Crystal record: TaNb2WSe8 (P-6m2)

This crystal was built from TaNb2WS8 (P-6m2; itself made from WS2 by substitution) by replacing S by Se.

Method
The geometry is from r2SCAN+rVV10 (VASP, 450 eV cutoff) under symmetry constraints. Single-point runs followed with the hybrid HSE06 (VASP).

Computing times, on virtual CPUs of a shared Intel Xeon server
Method | k-points | One run
r2SCAN+rVV10 (VASP) | 11×11×1 | 4.3 min on 8 CPUs
r2SCAN-L (VASP) | 11×11×1 | 9.5 min on 1 CPU
HSE06 (VASP) | 10×10×1 | 20 min on 16 CPUs
One run is the wall time to compute the 12-atom cell from scratch, at fixed geometry with those k-points, plus any analysis of its bands, orbitals and charges, which differs between methods. HSE06 (VASP) takes its exact exchange from every second k-point along each axis.

HSE06 tends to make a metal's bands too wide and its moments too large, so a GGA is often nearer to measurement. The density of states is a broadened average over interpolated bands, and can be 20% or more from the value at the Fermi level itself.

Structure
The crystal is hexagonal, P-6m2 (No. 187), with a = 3.421 Å, c = 26.063 Å. Its sites are Se 2h (1/3, 2/3, 0.0643), 2i (2/3, 1/3, 0.3153), 2i (2/3, 1/3, 0.1865), 2h (1/3, 2/3, 0.4376); Nb 2h (1/3, 2/3, 0.2509); Ta 1e (2/3, 1/3, 0); W 1f (2/3, 1/3, 1/2).

Properties
Method | Formation energy (eV/atom) | Volume per atom (Å³) | Density of states within 0.4 eV of E_F (states/eV per atom)
r2SCAN+rVV10 | −0.863 | 22.01 | 0.54
HSE06 | n/a | n/a | 0.43

It has no band gap in r2SCAN+rVV10, and the states at the Fermi level are mainly Nb d, Ta d and Se p. It has none in HSE06 either. The tight-binding model GFN1-xTB disagrees on the volume per atom, giving 18.17 Å³.